Relaxed structures: Ag2CdSnS2Se2

In Ag2CdSnS2Se2, a fraction x of the Cd atoms was replaced by Hg. Every composition used one cell of 16 atoms with 2 of these sites, and the atoms and the lattice relaxed.

Ag2CdSnS2Se2 (P1), relaxed in HSE06 (VASP):
16
Lattice="6.7686 -2.9346 0.0553 4.2027 2.9348 5.3515 -2.5671 -5.872 5.2985" pbc="T T T"
Ag 2.671 -0.005 1.504
S 7.38 -1.521 2.067
Sn 5.485 -2.887 2.704
S 3.59 -1.52 3.341
Ag 1.533 -2.941 3.849
Se 6.251 -4.331 4.651
Cd 4.203 -5.903 5.354
Cd 4.203 -0.032 5.353
Se 2.153 -4.332 6.054
Se 8.922 -1.395 6.108
Ag 6.873 -2.941 6.856
S 4.813 -1.523 7.365
Sn 2.918 -2.888 8.001
S 7.792 -4.456 8.693
Ag 5.736 -5.876 9.201
Se 3.684 -4.332 9.948

Ag2CdSnS2Se2 (P1), relaxed in PBEsol (VASP):
16
Lattice="6.6198 -2.9109 0.0003 4.0674 2.9109 5.2718 -2.5532 -5.8237 5.2731" pbc="T T T"
Ag 2.59 -0.021 1.486
S 7.257 -1.49 1.983
Sn 5.343 -2.859 2.637
S 3.43 -1.49 3.289
Ag 1.477 -2.932 3.786
Se 6.132 -4.311 4.596
Cd 4.067 -5.833 5.273
Cd 4.067 -0.011 5.272
Se 2.002 -4.312 5.949
Se 8.622 -1.4 5.949
Ag 6.657 -2.932 6.759
S 4.704 -1.491 7.256
Sn 2.791 -2.86 7.909
S 7.497 -4.402 8.562
Ag 5.544 -5.844 9.059
Se 3.58 -4.312 9.869

Ag2CdSnS2Se2 (P1), relaxed in r2SCAN (VASP):
16
Lattice="6.7374 -2.9274 0.0459 4.1762 2.9279 5.3358 -2.5621 -5.8565 5.2907" pbc="T T T"
Ag 2.642 -0.021 1.529
S 7.357 -1.511 2.04
Sn 5.457 -2.881 2.691
S 3.556 -1.511 3.342
Ag 1.534 -2.949 3.806
Se 6.248 -4.322 4.645
Cd 4.175 -5.86 5.337
Cd 4.176 -0.004 5.336
Se 2.103 -4.322 6.028
Se 8.841 -1.393 6.073
Ag 6.818 -2.949 6.865
S 4.796 -1.512 7.331
Sn 2.895 -2.882 7.982
S 7.732 -4.439 8.678
Ag 5.71 -5.877 9.142
Se 3.686 -4.323 9.935

Ag2CdSnS2Se2 (P1), relaxed in optPBE-vdW (VASP):
16
Lattice="6.8205 -2.968 0.0363 4.2193 2.9679 5.4162 -2.6018 -5.9375 5.3813" pbc="T T T"
Ag 2.672 -0.026 1.546
S 7.455 -1.527 2.059
Sn 5.52 -2.918 2.727
S 3.585 -1.527 3.394
Ag 1.547 -2.995 3.871
Se 6.329 -4.387 4.718
Cd 4.219 -5.937 5.417
Cd 4.219 0 5.417
Se 2.109 -4.387 6.117
Se 8.929 -1.418 6.152
Ag 6.891 -2.995 6.962
S 4.853 -1.528 7.44
Sn 2.918 -2.918 8.107
S 7.804 -4.496 8.811
Ag 5.766 -5.964 9.288
Se 3.728 -4.387 10.098

Ag4CdHgSn2S4Se4 (P1), relaxed in HSE06 (VASP):
16
Lattice="6.7732 -2.9364 0.0552 4.2055 2.9365 5.3549 -2.5693 -5.8764 5.3028" pbc="T T T"
Ag 2.667 -0.017 1.507
S 7.391 -1.526 2.069
Sn 5.491 -2.886 2.699
S 3.594 -1.526 3.344
Ag 1.537 -2.947 3.842
Se 6.271 -4.326 4.65
Hg 4.204 -5.871 5.359
Cd 4.207 -0.035 5.357
Se 2.135 -4.328 6.062
Se 8.929 -1.401 6.113
Ag 6.881 -2.944 6.866
S 4.815 -1.53 7.368
Sn 2.917 -2.888 8.014
S 7.79 -4.465 8.7
Ag 5.739 -5.89 9.21
Se 3.686 -4.34 9.953

Ag4CdHgSn2S4Se4 (P1), relaxed in PBEsol (VASP):
16
Lattice="6.6166 -2.9162 -0.0081 4.0589 2.9166 5.275 -2.559 -5.8351 5.285" pbc="T T T"
Ag 2.578 -0.039 1.489
S 7.262 -1.494 1.979
Sn 5.347 -2.86 2.63
S 3.429 -1.499 3.292
Ag 1.476 -2.946 3.778
Se 6.151 -4.311 4.592
Hg 4.054 -5.798 5.275
Cd 4.06 -0.011 5.275
Se 1.962 -4.31 5.962
Se 8.612 -1.406 5.953
Ag 6.648 -2.941 6.764
S 4.689 -1.502 7.257
Sn 2.771 -2.861 7.924
S 7.47 -4.415 8.565
Ag 5.531 -5.869 9.072
Se 3.567 -4.325 9.875

Ag4CdHgSn2S4Se4 (P1), relaxed in r2SCAN (VASP):
16
Lattice="6.7341 -2.9319 0.037 4.1669 2.9319 5.3387 -2.5677 -5.8649 5.3027" pbc="T T T"
Ag 2.615 -0.058 1.534
S 7.362 -1.51 2.024
Sn 5.461 -2.872 2.676
S 3.552 -1.522 3.35
Ag 1.54 -2.979 3.799
Se 6.279 -4.313 4.63
Hg 4.164 -5.782 5.334
Cd 4.168 0.001 5.338
Se 2.05 -4.32 6.052
Se 8.826 -1.402 6.08
Ag 6.806 -2.968 6.876
S 4.782 -1.525 7.326
Sn 2.875 -2.876 8.001
S 7.704 -4.45 8.692
Ag 5.702 -5.912 9.153
Se 3.679 -4.339 9.936

Ag4CdHgSn2S4Se4 (P1), relaxed in optPBE-vdW (VASP):
16
Lattice="6.8066 -2.9774 0.017 4.1953 2.977 5.419 -2.612 -5.9567 5.4043" pbc="T T T"
Ag 2.634 -0.074 1.543
S 7.45 -1.53 2.037
Sn 5.517 -2.91 2.706
S 3.572 -1.543 3.399
Ag 1.547 -3.037 3.864
Se 6.357 -4.378 4.695
Hg 4.195 -5.852 5.418
Cd 4.194 0.006 5.417
Se 2.03 -4.388 6.149
Se 8.89 -1.43 6.157
Ag 6.858 -3.022 6.975
S 4.818 -1.545 7.435
Sn 2.876 -2.916 8.132
S 7.748 -4.517 8.824
Ag 5.737 -6.016 9.306
Se 3.698 -4.414 10.1

Ag2HgSnS2Se2 (P1), relaxed in HSE06 (VASP):
16
Lattice="6.7768 -2.9384 0.0539 4.2064 2.938 5.3588 -2.5718 -5.8802 5.3084" pbc="T T T"
Ag 2.671 -0.018 1.514
S 7.393 -1.533 2.067
Sn 5.49 -2.886 2.707
S 3.588 -1.532 3.347
Ag 1.537 -2.958 3.847
Se 6.275 -4.334 4.651
Hg 4.208 -5.875 5.363
Hg 4.209 0.003 5.362
Se 2.135 -4.336 6.068
Se 8.912 -1.396 6.12
Ag 6.877 -2.958 6.874
S 4.822 -1.535 7.374
Sn 2.919 -2.888 8.013
S 7.794 -4.473 8.707
Ag 5.742 -5.898 9.208
Se 3.704 -4.336 9.958

Ag2HgSnS2Se2 (P1), relaxed in PBEsol (VASP):
16
Lattice="6.6138 -2.9216 -0.0176 4.0497 2.9219 5.2779 -2.5653 -5.8454 5.2969" pbc="T T T"
Ag 2.576 -0.045 1.492
S 7.253 -1.505 1.966
Sn 5.333 -2.859 2.631
S 3.411 -1.507 3.294
Ag 1.473 -2.968 3.788
Se 6.146 -4.323 4.584
Hg 4.047 -5.802 5.276
Hg 4.048 0.042 5.276
Se 1.952 -4.323 5.976
Se 8.567 -1.4 5.957
Ag 6.625 -2.967 6.77
S 4.688 -1.506 7.262
Sn 2.768 -2.86 7.927
S 7.46 -4.43 8.572
Ag 5.522 -5.891 9.066
Se 3.581 -4.324 9.88
